Relaxed structures from a DFT study of interstitial Cu in La2O3 (P-3m1)

They can include metastable forms and reference structures, such as a clean host or a free molecule. Learned potentials proposed many of the starting structures, and made any amorphous part.

A periodic cell (CuLa24O36, net moment 1 μB), relaxed in HSE06:
61
Lattice="7.8705 0 -6.1266 -3.9353 6.8161 -6.1266 3.9353 6.8161 6.1266" pbc="T T T"
O 1.997 5.715 -8.319
O 5.909 5.744 -8.286
O 3.908 9.151 -8.312
La 1.957 7.969 -7.652
La 3.954 4.582 -7.645
La 5.754 8.078 -7.481
O 2.01 3.44 -6.16
O 5.928 3.448 -6.151
O 0.053 6.858 -6.237
O 3.949 6.905 -6.191
O 5.838 10.26 -6.171
O 7.869 13.603 -6.103
O 7.916 6.844 -6.032
La -2.058 5.611 -4.735
La 0.018 9.181 -4.676
La 3.954 2.333 -4.626
La 7.897 2.296 -4.615
La 1.939 5.741 -4.581
La 5.94 5.716 -4.619
La 7.906 9.083 -4.605
La 3.937 9.175 -4.573
La 5.905 12.544 -4.62
O 5.912 1.172 -3.977
O -0.011 4.493 -4.011
O 3.956 4.602 -3.994
O 7.886 4.566 -3.967
O -1.97 7.959 -3.991
O 2.045 8.049 -3.987
O 5.903 8.004 -3.984
O 7.854 11.362 -3.96
O 3.944 11.429 -3.931
Cu -0.406 6.953 -3.056
O 0.029 2.282 -2.157
O 3.954 2.325 -2.188
O 5.931 5.745 -2.202
O 9.839 5.722 -2.189
O 7.897 9.114 -2.175
O 2.058 5.661 -2.129
O -0.048 9.129 -2.147
O 3.937 9.14 -2.139
O 1.967 12.528 -2.148
La 2.011 1.17 -1.528
La 0.025 4.55 -1.522
La 3.989 4.59 -1.533
La 7.874 4.611 -1.524
La 1.951 7.97 -1.54
La 5.914 8.008 -1.522
La 9.856 7.985 -1.517
La -0.017 11.383 -1.55
La 3.969 11.42 -1.51
O 1.999 3.417 0.024
O 5.896 3.488 0.015
O 7.882 6.841 -0.012
O 3.985 6.854 0.014
O 1.915 10.263 0.026
La 1.967 5.719 1.495
La 5.913 5.732 1.517
La 3.96 9.088 1.501
O 3.948 4.589 2.169
O 1.997 7.983 2.18
O 5.941 7.992 2.173

A periodic cell (CuLa24O36, charge -1), relaxed in HSE06:
61
Lattice="7.8705 0 -6.1266 -3.9353 6.8161 -6.1266 3.9353 6.8161 6.1266" pbc="T T T"
O 5.801 5.587 -8.261
O 1.96 5.679 -8.292
O 3.91 9.1 -8.299
La 3.897 4.501 -7.652
La 5.879 7.942 -7.689
La 1.96 7.942 -7.632
O -0.005 6.836 -6.216
O 5.89 3.343 -6.141
O 3.933 6.809 -6.141
O 7.87 6.824 -6.082
O 5.842 10.291 -6.133
La 5.91 5.709 -4.657
La 7.884 9.08 -4.662
La 3.939 2.275 -4.619
La 7.806 2.283 -4.641
La -1.99 5.647 -4.621
La 2.02 5.694 -4.621
La -0.029 9.106 -4.603
La 3.975 9.152 -4.642
La 5.891 12.502 -4.619
O 0.036 4.42 -4.034
O 3.969 4.543 -3.988
O 7.859 4.548 -4
O -2.109 8.001 -4.039
O 5.906 7.971 -3.997
O 2.079 8.059 -4.038
O 7.844 11.345 -3.991
O 5.879 1.123 -3.936
O 3.922 11.4 -3.933
Cu 0.002 6.771 -3.098
O 0.004 2.248 -2.176
O 3.948 2.284 -2.17
O 5.926 5.712 -2.226
O 9.806 5.7 -2.232
O 3.954 9.121 -2.164
O 7.876 9.063 -2.229
O 1.956 12.519 -2.168
O 2.102 5.645 -2.128
O -0.034 9.244 -2.118
La 1.964 7.993 -1.562
La 1.993 1.154 -1.507
La 0.029 4.512 -1.54
La 3.998 4.545 -1.517
La 7.865 4.553 -1.547
La 5.906 7.962 -1.546
La 9.833 7.953 -1.549
La -0.029 11.432 -1.522
La 3.916 11.391 -1.506
O 1.96 3.411 -0.028
O 5.925 3.488 -0.037
O 4.01 6.843 -0.004
O 7.87 6.826 -0.016
O 11.731 6.796 -0.022
O 1.962 10.248 -0.008
O 5.967 10.192 -0.02
La 1.947 5.684 1.467
La 5.9 5.697 1.507
La 3.958 9.044 1.481
O 3.925 4.576 2.13
O 1.974 7.952 2.125
O 5.93 7.954 2.188

A periodic cell (CuLa24O36, charge +2, net moment 1 μB), relaxed in DD-RSH-CAM:
61
Lattice="7.8705 0 -6.1266 -3.9353 6.8161 -6.1266 3.9353 6.8161 6.1266" pbc="T T T"
O 1.913 5.656 -8.257
O 5.881 5.66 -8.305
O 3.925 9.062 -8.321
La 3.927 4.504 -7.676
La 2.028 7.904 -7.705
La 5.809 7.924 -7.558
O 3.866 6.838 -6.165
O 5.935 10.18 -6.225
O 5.918 3.338 -6.124
O 7.885 6.726 -6.063
O -3.901 6.813 -6.098
O -0.03 6.891 -5.723
La 0.012 9.496 -5.308
La -2.073 5.593 -4.667
La 1.983 5.595 -4.723
La 3.971 2.24 -4.632
La 7.903 2.241 -4.603
La 5.974 5.65 -4.648
La 3.869 9.039 -4.594
La 7.846 9.051 -4.607
La 5.889 12.473 -4.626
O -0.033 4.524 -4.001
O 3.963 4.516 -4.017
O 1.836 7.938 -3.979
O 5.866 7.94 -4.013
O 3.949 11.315 -3.965
O 5.896 1.112 -3.939
O 7.883 4.501 -3.939
O -1.885 7.897 -3.934
O 7.806 11.315 -3.944
Cu -0.021 7.529 -3.689
O 1.929 5.706 -2.283
O 0.012 2.252 -2.187
O 5.941 5.694 -2.243
O 9.873 5.66 -2.178
O -0.019 8.835 -2.218
O 3.919 9.054 -2.208
O 7.875 9.055 -2.184
O 1.98 12.465 -2.162
O 3.934 2.299 -1.891
La 3.934 4.708 -1.705
La 1.891 1.082 -1.557
La -0.013 4.536 -1.561
La 5.915 7.942 -1.559
La -0.012 11.217 -1.625
La 3.915 11.265 -1.572
La 7.897 4.528 -1.542
La 9.849 7.938 -1.539
La 2.02 7.933 -1.434
O 3.951 6.816 -0.115
O 1.893 10.18 -0.077
O 1.91 3.501 0.012
O 5.963 3.524 0.004
O 7.87 6.817 0.037
O 5.907 10.194 -0.008
La 1.921 5.698 1.529
La 5.969 5.706 1.507
La 3.959 9.086 1.531
O 3.957 4.548 2.093
O 1.984 7.961 2.142
O 5.94 7.962 2.195

A periodic cell (CuLa24O36, net moment 1 μB), relaxed in DD-RSH-CAM:
61
Lattice="7.8705 0 -6.1266 -3.9353 6.8161 -6.1266 3.9353 6.8161 6.1266" pbc="T T T"
O 1.996 5.716 -8.321
O 5.907 5.741 -8.288
O 3.907 9.15 -8.314
La 3.954 4.58 -7.65
La 1.955 7.969 -7.656
La 5.752 8.078 -7.493
O 2.011 3.439 -6.16
O 5.928 3.447 -6.152
O 0.054 6.859 -6.235
O 3.954 6.91 -6.195
O 5.835 10.254 -6.175
O 7.87 13.6 -6.1
O 7.916 6.845 -6.035
La -2.061 5.611 -4.725
La 0.016 9.184 -4.67
La 3.954 2.332 -4.621
La 7.897 2.296 -4.609
La 1.942 5.741 -4.577
La 5.94 5.716 -4.615
La 7.906 9.082 -4.601
La 3.938 9.174 -4.569
La 5.904 12.543 -4.616
O 5.911 1.17 -3.975
O -0.012 4.493 -4.009
O 3.958 4.601 -3.992
O 7.886 4.566 -3.965
O -1.971 7.96 -3.988
O 5.904 8.003 -3.983
O 2.045 8.052 -3.987
O 7.853 11.361 -3.959
O 3.944 11.428 -3.93
Cu -0.397 6.95 -3.055
O 0.029 2.281 -2.158
O 3.954 2.325 -2.19
O 5.931 5.744 -2.204
O 9.838 5.721 -2.191
O 7.897 9.112 -2.178
O 1.968 12.529 -2.151
O 2.058 5.661 -2.128
O -0.048 9.132 -2.149
O 3.939 9.142 -2.142
La -0.016 11.384 -1.554
La 2.012 1.17 -1.532
La 0.023 4.547 -1.527
La 3.989 4.59 -1.538
La 7.873 4.611 -1.529
La 1.952 7.973 -1.545
La 5.914 8.007 -1.527
La 9.856 7.984 -1.522
La 3.969 11.422 -1.515
O 2 3.416 0.025
O 5.892 3.488 0.016
O 7.883 6.839 -0.012
O 3.986 6.855 0.014
O 1.913 10.269 0.03
La 1.966 5.72 1.5
La 5.913 5.732 1.521
La 3.961 9.088 1.508
O 3.947 4.59 2.171
O 1.997 7.984 2.181
O 5.941 7.992 2.176

A periodic cell (CuLa24O36, charge -1), relaxed in DD-RSH-CAM:
61
Lattice="7.8705 0 -6.1266 -3.9353 6.8161 -6.1266 3.9353 6.8161 6.1266" pbc="T T T"
O 5.802 5.586 -8.265
O 1.961 5.679 -8.294
O 3.909 9.1 -8.301
La 3.899 4.5 -7.659
La 5.877 7.942 -7.69
La 1.96 7.941 -7.638
O -0.005 6.837 -6.219
O 5.892 3.341 -6.141
O 3.933 6.808 -6.141
O 7.87 6.824 -6.079
O 5.839 10.291 -6.133
La 5.911 5.71 -4.651
La 7.884 9.078 -4.655
La 3.94 2.275 -4.615
La 7.806 2.281 -4.634
La -1.992 5.645 -4.619
La 2.022 5.694 -4.62
La -0.03 9.109 -4.601
La 3.973 9.152 -4.634
La 5.891 12.501 -4.615
O 0.036 4.421 -4.031
O 3.97 4.543 -3.986
O 7.859 4.546 -3.998
O -2.109 8 -4.036
O 5.905 7.971 -3.995
O 2.078 8.059 -4.035
O 7.843 11.344 -3.989
O 5.879 1.122 -3.935
O 3.921 11.401 -3.932
Cu 0.002 6.771 -3.098
O 0.005 2.247 -2.178
O 3.948 2.286 -2.172
O 5.926 5.713 -2.227
O 9.805 5.699 -2.232
O 3.954 9.123 -2.166
O 7.877 9.062 -2.23
O 1.955 12.519 -2.17
O 2.102 5.645 -2.132
O -0.035 9.244 -2.12
La 7.864 4.552 -1.551
La 1.965 7.995 -1.563
La 9.834 7.953 -1.553
La 1.995 1.154 -1.513
La 0.03 4.51 -1.542
La 3.997 4.547 -1.524
La 5.906 7.963 -1.55
La -0.03 11.431 -1.529
La 3.916 11.392 -1.513
O 1.959 3.411 -0.029
O 5.924 3.49 -0.037
O 4.011 6.844 -0.004
O 7.87 6.826 -0.016
O 11.731 6.793 -0.022
O 1.962 10.249 -0.007
O 5.969 10.192 -0.02
La 1.946 5.685 1.474
La 5.898 5.698 1.511
La 3.96 9.046 1.489
O 3.924 4.577 2.132
O 1.976 7.952 2.127
O 5.931 7.955 2.189

A periodic cell (CuLa24O36, charge +3), relaxed in HSE06:
61
Lattice="7.8705 0 -6.1266 -3.9353 6.8161 -6.1266 3.9353 6.8161 6.1266" pbc="T T T"
O 3.957 9.055 -8.355
O 5.841 5.629 -8.26
O 1.873 5.667 -8.219
La 2.067 7.926 -7.725
La 3.88 4.495 -7.649
La 5.799 7.899 -7.501
O 3.813 6.9 -6.152
O 5.969 10.149 -6.245
O 5.972 3.303 -6.085
O -3.848 6.826 -6.073
O -0.067 7.017 -5.507
La 0.038 9.591 -5.425
La 3.976 2.223 -4.671
La 1.958 5.579 -4.715
La 6.001 5.636 -4.669
La 7.888 2.265 -4.645
La -2.093 5.578 -4.618
La 3.872 9.025 -4.606
La 7.846 9.057 -4.613
La 5.881 12.476 -4.631
O 3.961 4.517 -4.067
O -0.056 4.497 -4.032
O 5.867 7.933 -4.034
O 3.968 11.285 -3.96
O 5.902 1.109 -3.95
O 7.9 4.506 -3.937
O -1.847 7.896 -3.853
O 1.755 7.97 -3.936
O 7.779 11.319 -3.916
Cu -0.045 7.697 -3.746
O 1.936 5.688 -2.318
O 5.964 5.689 -2.273
O -0.032 8.788 -2.273
O 0.006 2.253 -2.204
O 9.902 5.666 -2.16
O 3.898 9.002 -2.221
O 7.872 9.054 -2.164
O 2.011 12.474 -2.139
O 3.942 2.301 -1.856
La 3.951 4.731 -1.754
La 1.868 1.098 -1.561
La -0.016 4.533 -1.561
La 5.914 7.919 -1.559
La 0.009 11.231 -1.611
La 3.908 11.202 -1.58
La 7.92 4.519 -1.54
La 9.849 7.942 -1.537
La 2.008 7.886 -1.385
O 3.942 6.777 -0.142
O 1.84 10.15 -0.109
O 1.876 3.51 -0.002
O 6.033 3.533 -0.02
O 0.031 6.726 0.035
O 5.873 10.187 -0.019
O 7.873 6.806 0.051
La 1.933 5.691 1.533
La 6 5.708 1.503
La 3.962 9.064 1.513
O 3.984 4.552 2.105
O 1.98 7.956 2.135
O 5.946 7.963 2.19

A periodic cell (CuLa24O36, charge +1), relaxed in HSE06:
61
Lattice="7.8705 0 -6.1266 -3.9353 6.8161 -6.1266 3.9353 6.8161 6.1266" pbc="T T T"
O 1.972 5.673 -8.34
O 5.914 5.704 -8.261
O 3.923 9.08 -8.325
La 3.94 4.558 -7.69
La 1.917 7.942 -7.678
La 5.835 7.995 -7.564
O -0.021 6.83 -6.329
O 5.954 3.377 -6.151
O 1.944 3.472 -6.102
O -3.904 6.809 -6.105
O 3.866 6.835 -6.117
O 5.81 10.204 -6.149
O 7.85 6.826 -6.018
La -2.093 5.623 -4.728
La 2.063 5.636 -4.728
La -0.024 9.23 -4.729
La 7.899 2.238 -4.596
La 3.947 2.267 -4.639
La 5.932 5.691 -4.599
La 3.855 9.09 -4.596
La 7.828 9.061 -4.599
La 5.854 12.495 -4.639
O 5.9 1.131 -3.982
O 7.873 4.528 -3.957
O 3.958 4.555 -3.974
O 5.849 7.962 -3.959
O 7.828 11.338 -3.974
O 3.895 11.371 -3.982
O -0.012 4.716 -3.942
O -1.85 7.881 -3.941
O 1.811 7.891 -3.941
Cu -0.015 6.828 -3.261
O -0.001 2.303 -2.199
O 3.923 2.318 -2.211
O 5.896 5.697 -2.162
O 9.817 5.703 -2.163
O 3.895 9.108 -2.198
O 7.85 9.093 -2.163
O 1.92 12.503 -2.214
O 1.928 5.713 -2.129
O -0.023 9.07 -2.13
La 1.987 1.133 -1.551
La 3.911 4.579 -1.564
La -0.028 11.354 -1.563
La 3.912 11.415 -1.552
La 7.862 4.54 -1.52
La 5.867 7.97 -1.52
La 9.833 7.981 -1.521
La -0.02 4.501 -1.439
La 2.001 7.993 -1.438
O 1.967 3.375 0.018
O 5.846 3.395 0.023
O 7.854 6.832 0.021
O 3.929 6.914 -0.019
O 1.98 10.278 0.01
La 1.928 5.733 1.527
La 5.888 5.73 1.486
La 3.939 9.162 1.53
O 5.895 7.988 2.146
O 3.9 4.595 2.152
O 1.966 7.998 2.167

A periodic cell (CuLa24O36, charge +3), relaxed in DD-RSH-CAM:
61
Lattice="7.8705 0 -6.1266 -3.9353 6.8161 -6.1266 3.9353 6.8161 6.1266" pbc="T T T"
O 3.954 9.051 -8.353
O 5.847 5.629 -8.271
O 1.877 5.669 -8.221
La 3.886 4.497 -7.652
La 2.063 7.925 -7.73
La 5.802 7.899 -7.507
O 3.822 6.895 -6.158
O 5.966 10.142 -6.245
O 5.978 3.307 -6.086
O -3.855 6.812 -6.076
O -0.063 7.019 -5.481
La 0.038 9.603 -5.428
La 3.979 2.228 -4.663
La 1.956 5.572 -4.719
La 6 5.641 -4.668
La 7.894 2.26 -4.631
La -2.094 5.57 -4.618
La 3.868 9.02 -4.6
La 7.843 9.056 -4.604
La 5.881 12.476 -4.628
O 3.962 4.523 -4.063
O -0.054 4.499 -4.028
O 5.863 7.934 -4.026
O 3.966 11.283 -3.96
O 5.905 1.108 -3.946
O 7.899 4.504 -3.94
O -1.825 7.876 -3.852
O 1.736 7.949 -3.933
O 7.78 11.32 -3.912
Cu -0.043 7.698 -3.751
O 1.933 5.686 -2.323
O 5.96 5.694 -2.277
O -0.033 8.765 -2.292
O 0.012 2.249 -2.196
O 9.894 5.667 -2.163
O 3.894 9.008 -2.226
O 7.873 9.056 -2.161
O 2.012 12.472 -2.141
O 3.943 2.309 -1.856
La 3.948 4.741 -1.761
La 1.873 1.093 -1.561
La -0.016 4.532 -1.566
La 5.913 7.926 -1.566
La 0.004 11.23 -1.624
La 3.91 11.205 -1.587
La 7.916 4.52 -1.548
La 9.848 7.942 -1.539
La 2.004 7.888 -1.391
O 3.936 6.79 -0.143
O 1.832 10.153 -0.108
O 1.889 3.513 -0.003
O 6.022 3.532 -0.019
O 0.029 6.733 0.035
O 5.876 10.191 -0.015
O 7.871 6.807 0.055
La 1.932 5.699 1.538
La 6.003 5.713 1.508
La 3.964 9.065 1.522
O 3.983 4.552 2.096
O 1.98 7.961 2.143
O 5.949 7.965 2.198

A periodic cell (CuLa24O36, charge +1), relaxed in DD-RSH-CAM:
61
Lattice="7.8705 0 -6.1266 -3.9353 6.8161 -6.1266 3.9353 6.8161 6.1266" pbc="T T T"
O 1.972 5.674 -8.344
O 5.909 5.699 -8.261
O 3.923 9.081 -8.324
La 3.932 4.554 -7.697
La 1.917 7.941 -7.686
La 5.838 7.997 -7.577
O -0.015 6.831 -6.332
O 5.966 3.363 -6.15
O 1.948 3.48 -6.098
O -3.897 6.804 -6.097
O 3.857 6.829 -6.116
O 5.789 10.198 -6.149
O 7.853 6.828 -6.032
La -2.097 5.621 -4.719
La 2.075 5.631 -4.718
La -0.032 9.236 -4.719
La 7.901 2.24 -4.591
La 3.955 2.262 -4.634
La 5.942 5.69 -4.6
La 3.853 9.087 -4.592
La 7.824 9.06 -4.602
La 5.848 12.488 -4.637
O 5.905 1.124 -3.981
O 7.878 4.53 -3.953
O 3.971 4.551 -3.973
O 5.849 7.959 -3.958
O 7.824 11.334 -3.975
O 3.887 11.369 -3.98
O -0.01 4.719 -3.933
O -1.852 7.882 -3.933
O 1.81 7.892 -3.934
Cu -0.017 6.83 -3.273
O -0.001 2.298 -2.199
O 3.926 2.315 -2.214
O 5.891 5.697 -2.165
O 9.81 5.7 -2.164
O 3.899 9.112 -2.2
O 7.851 9.092 -2.167
O 1.922 12.499 -2.217
O 1.934 5.715 -2.129
O -0.024 9.081 -2.13
La 1.99 1.127 -1.556
La 3.913 4.57 -1.569
La -0.029 11.367 -1.568
La 3.915 11.419 -1.554
La 7.857 4.54 -1.523
La 5.868 7.967 -1.525
La 9.832 7.979 -1.526
La -0.021 4.498 -1.449
La 2.002 7.999 -1.45
O 1.978 3.367 0.023
O 5.833 3.389 0.03
O 7.853 6.83 0.035
O 3.932 6.931 -0.019
O 1.98 10.296 0.012
La 1.927 5.737 1.529
La 5.883 5.737 1.49
La 3.938 9.165 1.535
O 5.898 7.994 2.147
O 3.898 4.6 2.154
O 1.96 8.001 2.168

A periodic cell (CuLa24O36, atomic moments summing to 0.7 μB), relaxed in r2SCAN:
61
Lattice="7.8705 0 -6.1266 -3.9353 6.8161 -6.1266 3.9353 6.8161 6.1266" pbc="T T T"
O 1.956 5.704 -8.284
O 5.898 5.683 -8.265
O 3.904 9.122 -8.293
La 3.928 4.581 -7.632
La 1.935 7.971 -7.614
La 5.835 8.015 -7.569
O -0.002 6.869 -6.219
O 5.92 3.393 -6.146
O 1.946 3.45 -6.101
O 3.94 6.846 -6.149
O 5.835 10.263 -6.139
O 7.804 13.601 -6.088
O 7.861 6.881 -6.021
La -2.146 5.618 -4.783
La 3.914 2.303 -4.616
La 7.844 2.266 -4.584
La 1.974 5.705 -4.612
La 5.892 5.731 -4.607
La -0.021 9.083 -4.597
La 7.851 9.089 -4.607
La 3.925 9.158 -4.6
La 5.847 12.532 -4.608
O -0.054 4.584 -3.967
O 3.938 4.573 -3.967
O 7.844 4.558 -3.982
O -2.023 7.928 -3.98
O 2.029 8.021 -3.998
O 5.866 1.156 -3.938
O 5.868 7.992 -3.94
O 3.894 11.417 -3.923
O 7.807 11.37 -3.943
Cu -0.322 6.531 -3.073
O -0.012 2.261 -2.165
O 3.922 2.312 -2.178
O 5.884 5.732 -2.173
O 9.782 5.722 -2.196
O 2.001 5.647 -2.114
O 3.896 9.134 -2.13
O 7.842 9.116 -2.148
O -0.043 9.201 -2.141
O 1.922 12.523 -2.139
La 1.987 1.165 -1.514
La 3.945 4.565 -1.492
La 7.83 4.58 -1.512
La 1.903 7.96 -1.539
La 5.86 7.998 -1.494
La 9.796 7.978 -1.499
La -0.074 11.404 -1.546
La 3.923 11.409 -1.499
La 0.013 4.435 -1.381
O 1.915 3.382 -0.02
O 5.896 3.469 -0.012
O 7.852 6.837 0.011
O 3.925 6.868 0.032
O 1.9 10.273 0.058
La 1.933 5.737 1.502
La 5.862 5.717 1.517
La 3.91 9.125 1.511
O 3.892 4.57 2.138
O 1.953 7.995 2.192
O 5.891 7.987 2.173
